Computed properties of Fe2Ru9Au (P4/mmm)

This crystal was derived from Fe2Ni9Cu (P4/mmm) by replacing Ni by Ru, then replacing Cu by Au.

How was it computed?
The geometry is from r2SCAN (VASP, 500 eV cutoff) under symmetry constraints. Single-point runs followed with PBEsol+SOC (VASP). Values from PBEsol (VASP) and the machine-learned potential PET-OMat-S follow a separate relaxation.

Computing times, on virtual CPUs of a shared Intel Xeon server
Method | k-points | One run
r2SCAN (VASP) | 8×8×3 | not given
r2SCAN (GPAW) | 8×8×3 | 14 min on 8 CPUs
PBEsol (VASP) | 8×8×3 | not given
PBEsol+SOC (VASP) | 8×8×3 | not given
rMS-RPBEl (VASP) | 8×8×3 | not given
SCAN (VASP) | 8×8×3 | not given
PET-OMat-S | n/a | under 1 s on 1 CPU
One run is the wall time to compute the 12-atom cell from scratch, at fixed geometry with those k-points, plus any analysis of its bands, orbitals and charges, which differs between methods.

r2SCAN tends to overstate a metal's moments. The density of states is a broadened average over interpolated bands, and can be 20% or more from the value at the Fermi level itself. The spins were started parallel, and another order may lie lower. The k-mesh alone can make changes of about 3% in the density of states, so its trend here is hardly resolved.

Where are the atoms?
The crystal is tetragonal (P4/mmm). Its primitive cell in POSCAR format:
Fe2Ru9Au
1.0
-3.8027 0 0
0 -3.8027 0
0 0 11.3584
Fe Ru Au
2 9 1
Direct
0 0 0.3346
0 0 0.6654
0.5 0.5 0
0 0.5 0.5
0.5 0 0.5
0.5 0.5 0.3364
0.5 0.5 0.6636
0 0.5 0.1764
0 0.5 0.8236
0.5 0 0.1764
0.5 0 0.8236
0 0 0

What is known of its stability?
At 0 K, PET-OMat-S finds no imaginary vibration in a supercell of 48 atoms. In r2SCAN it is unstable against its elements.

What does the calculation predict?
Property | Method and value
Formation energy (eV/atom) | PBEsol gives 0.211, PET-OMat-S gives 0.232
Spin moment per atom (μB) | PBEsol gives 0.08, PBEsol+SOC gives 0.10
Volume per atom (Å³) | PBEsol gives 13.14, PET-OMat-S gives 13.62
Bulk modulus (GPa) | PET-OMat-S gives 245
Density of states within 0.4 eV of E_F (states/eV per atom) | PBEsol gives 1.12, PBEsol+SOC gives 1.20